Relaxed structures: Li

In pure Li, one Li atom in 54 was replaced by Zr or Ag. All runs used one cell of 54 atoms, in which the atoms and the lattice relaxed.

Li (Im-3m), relaxed in r2SCAN (VASP) (doubtful):
{"group": "Im-3m", "cell": {"a": 3.451}, "sites": [["Li", "2a", 0, 0, 0]]}

Zr substituting for Li in Li (Im-3m), 1 in 54, relaxed in r2SCAN (VASP) (doubtful):
{"group": "Pm-3m", "cell": {"a": 10.322}, "sites": [["Li", "1b", 0.5, 0.5, 0.5], ["Li", "6e", 0, 0, 0.3233], ["Li", "6f", 0.1602, 0.5, 0.5], ["Li", "8g", 0.1705, 0.1705, 0.1705], ["Li", "8g", 0.3356, 0.3356, 0.3356], ["Li", "12i", 0, 0.3308, 0.3308], ["Li", "12j", 0.1655, 0.1655, 0.5], ["Zr", "1a", 0, 0, 0]]}

Zr substituting for Li in Li (Im-3m), 1 in 54, relaxed in PBEsol (Quantum ESPRESSO):
{"group": "Pm-3m", "cell": {"a": 10.276}, "sites": [["Li", "1b", 0.5, 0.5, 0.5], ["Li", "6e", 0, 0, 0.32], ["Li", "6f", 0.1598, 0.5, 0.5], ["Li", "8g", 0.1701, 0.1701, 0.1701], ["Li", "8g", 0.3366, 0.3366, 0.3366], ["Li", "12i", 0, 0.33, 0.33], ["Li", "12j", 0.1646, 0.1646, 0.5], ["Zr", "1a", 0, 0, 0]]}

Ag substituting for Li in Li (Im-3m), 1 in 54, relaxed in r2SCAN (VASP) (doubtful):
{"group": "Pm-3m", "cell": {"a": 10.278}, "sites": [["Ag", "1a", 0, 0, 0], ["Li", "1b", 0.5, 0.5, 0.5], ["Li", "6e", 0, 0, 0.3313], ["Li", "6f", 0.1696, 0.5, 0.5], ["Li", "8g", 0.1585, 0.1585, 0.1585], ["Li", "8g", 0.3281, 0.3281, 0.3281], ["Li", "12i", 0, 0.3342, 0.3342], ["Li", "12j", 0.1655, 0.1655, 0.5]]}

Ag substituting for Li in Li (Im-3m), 1 in 54, relaxed in PBEsol (Quantum ESPRESSO):
{"group": "Pm-3m", "cell": {"a": 10.25}, "sites": [["Ag", "1a", 0, 0, 0], ["Li", "1b", 0.5, 0.5, 0.5], ["Li", "6e", 0, 0, 0.329], ["Li", "6f", 0.1686, 0.5, 0.5], ["Li", "8g", 0.1578, 0.1578, 0.1578], ["Li", "8g", 0.3288, 0.3288, 0.3288], ["Li", "12i", 0, 0.3326, 0.3326], ["Li", "12j", 0.1644, 0.1644, 0.5]]}
